Relaxed structures: Pd3In

In Pd3In, one In atom in 8 was replaced by Cr or Nb. All runs used one cell of 32 atoms, in which the atoms and the lattice relaxed.

Pd3In (Pm-3m), relaxed in HSE03:
{"group": "Pm-3m", "cell": {"a": 4.006}, "sites": [["In", "1a", 0, 0, 0], ["Pd", "3c", 0, 0.5, 0.5]]}

Cr substituting for In in Pd3In (Pm-3m), 1 in 8, spin-polarized, relaxed in PBEsol:
{"group": "Pm-3m", "cell": {"a": 7.907}, "sites": [["Cr", "1a", 0, 0, 0], ["In", "1b", 0.5, 0.5, 0.5], ["In", "3c", 0, 0.5, 0.5], ["In", "3d", 0, 0, 0.5], ["Pd", "12i", 0, 0.2451, 0.2451], ["Pd", "12j", 0.2489, 0.2489, 0.5]]}

Cr substituting for In in Pd3In (Pm-3m), 1 in 8, spin-polarized, relaxed in r2SCAN (doubtful):
{"group": "Pm-3m", "cell": {"a": 7.971}, "sites": [["Cr", "1a", 0, 0, 0], ["In", "1b", 0.5, 0.5, 0.5], ["In", "3c", 0, 0.5, 0.5], ["In", "3d", 0, 0, 0.5], ["Pd", "12i", 0, 0.247, 0.247], ["Pd", "12j", 0.2492, 0.2492, 0.5]]}

Cr substituting for In in Pd3In (Pm-3m), 1 in 8, spin-polarized, relaxed in HSE06 (doubtful):
{"group": "Pm-3m", "cell": {"a": 7.985}, "sites": [["Cr", "1a", 0, 0, 0], ["In", "1b", 0.5, 0.5, 0.5], ["In", "3c", 0, 0.5, 0.5], ["In", "3d", 0, 0, 0.5], ["Pd", "12i", 0, 0.2483, 0.2483], ["Pd", "12j", 0.2494, 0.2494, 0.5]]}

Cr substituting for In in Pd3In (Pm-3m), 1 in 8, spin-polarized, relaxed in HSE03 (doubtful):
{"group": "Pm-3m", "cell": {"a": 7.99}, "sites": [["Cr", "1a", 0, 0, 0], ["In", "1b", 0.5, 0.5, 0.5], ["In", "3c", 0, 0.5, 0.5], ["In", "3d", 0, 0, 0.5], ["Pd", "12i", 0, 0.2482, 0.2482], ["Pd", "12j", 0.2494, 0.2494, 0.5]]}

Nb substituting for In in Pd3In (Pm-3m), 1 in 8, relaxed in PBEsol:
{"group": "Pm-3m", "cell": {"a": 7.924}, "sites": [["In", "1b", 0.5, 0.5, 0.5], ["In", "3c", 0, 0.5, 0.5], ["In", "3d", 0, 0, 0.5], ["Nb", "1a", 0, 0, 0], ["Pd", "12i", 0, 0.2459, 0.2459], ["Pd", "12j", 0.2491, 0.2491, 0.5]]}

Nb substituting for In in Pd3In (Pm-3m), 1 in 8, relaxed in r2SCAN:
{"group": "Pm-3m", "cell": {"a": 7.98}, "sites": [["In", "1b", 0.5, 0.5, 0.5], ["In", "3c", 0, 0.5, 0.5], ["In", "3d", 0, 0, 0.5], ["Nb", "1a", 0, 0, 0], ["Pd", "12i", 0, 0.2458, 0.2458], ["Pd", "12j", 0.2491, 0.2491, 0.5]]}

Nb substituting for In in Pd3In (Pm-3m), 1 in 8, relaxed in HSE06:
{"group": "Pm-3m", "cell": {"a": 7.984}, "sites": [["In", "1b", 0.5, 0.5, 0.5], ["In", "3c", 0, 0.5, 0.5], ["In", "3d", 0, 0, 0.5], ["Nb", "1a", 0, 0, 0], ["Pd", "12i", 0, 0.2451, 0.2451], ["Pd", "12j", 0.2487, 0.2487, 0.5]]}

Nb substituting for In in Pd3In (Pm-3m), 1 in 8, relaxed in HSE03:
{"group": "Pm-3m", "cell": {"a": 7.99}, "sites": [["In", "1b", 0.5, 0.5, 0.5], ["In", "3c", 0, 0.5, 0.5], ["In", "3d", 0, 0, 0.5], ["Nb", "1a", 0, 0, 0], ["Pd", "12i", 0, 0.2451, 0.2451], ["Pd", "12j", 0.2488, 0.2488, 0.5]]}
